Relaxed structures: SnMoS2Se2

In a sheet of SnMoS2Se2, every Mo atom was replaced by W or Re. Each began in the structure of SnMoS2Se2, and the atoms and the in-plane lattice relaxed within its symmetry.

A sheet of SnMoS2Se2, relaxed in PBE (GPAW):
6
Lattice="3.4389 0 0 0 6.4426 0 0 0 16.2399" pbc="T T F"
Se 0 2.343 6.511
S 1.719 5.14 6.584
Mo 1.719 3.314 8.152
Sn 0 6.415 8.152
S 1.719 5.14 9.719
Se 0 2.343 9.792

A sheet of SnMoS2Se2, relaxed in optB86b-vdW (VASP):
6
Lattice="3.396 0 0 0 6.4005 0 0 0 16.2399" pbc="T T F"
Se 0 2.315 6.501
S 1.698 5.11 6.583
Mo 1.698 3.29 8.152
Sn 0 6.394 8.152
S 1.698 5.11 9.72
Se 0 2.315 9.802

A sheet of SnWS2Se2, relaxed in optB86b-vdW (VASP):
6
Lattice="3.402 0 0 0 6.475 0 0 0 16.3073" pbc="T T F"
Se 0 2.357 6.51
S 1.701 5.148 6.585
W 1.701 3.346 8.154
Sn 0 6.467 8.154
S 1.701 5.148 9.722
Se 0 2.357 9.798

A sheet of SnReS2Se2, relaxed in PBE (GPAW):
6
Lattice="3.3979 0 0 0 6.4448 0 0 0 16.2755" pbc="T T F"
Se 0 2.336 6.55
S 1.699 5.141 6.57
Re 1.699 3.341 8.138
Sn 0 6.411 8.138
Se 0 2.336 9.726
S 1.699 5.141 9.705

A sheet of SnReS2Se2, relaxed in optB86b-vdW (VASP):
6
Lattice="3.3737 0 0 0 6.3874 0 0 0 16.2755" pbc="T T F"
Se 0 2.303 6.541
S 1.687 5.109 6.565
Re 1.687 3.305 8.138
Sn 0 6.354 8.138
Se 0 2.303 9.734
S 1.687 5.109 9.711
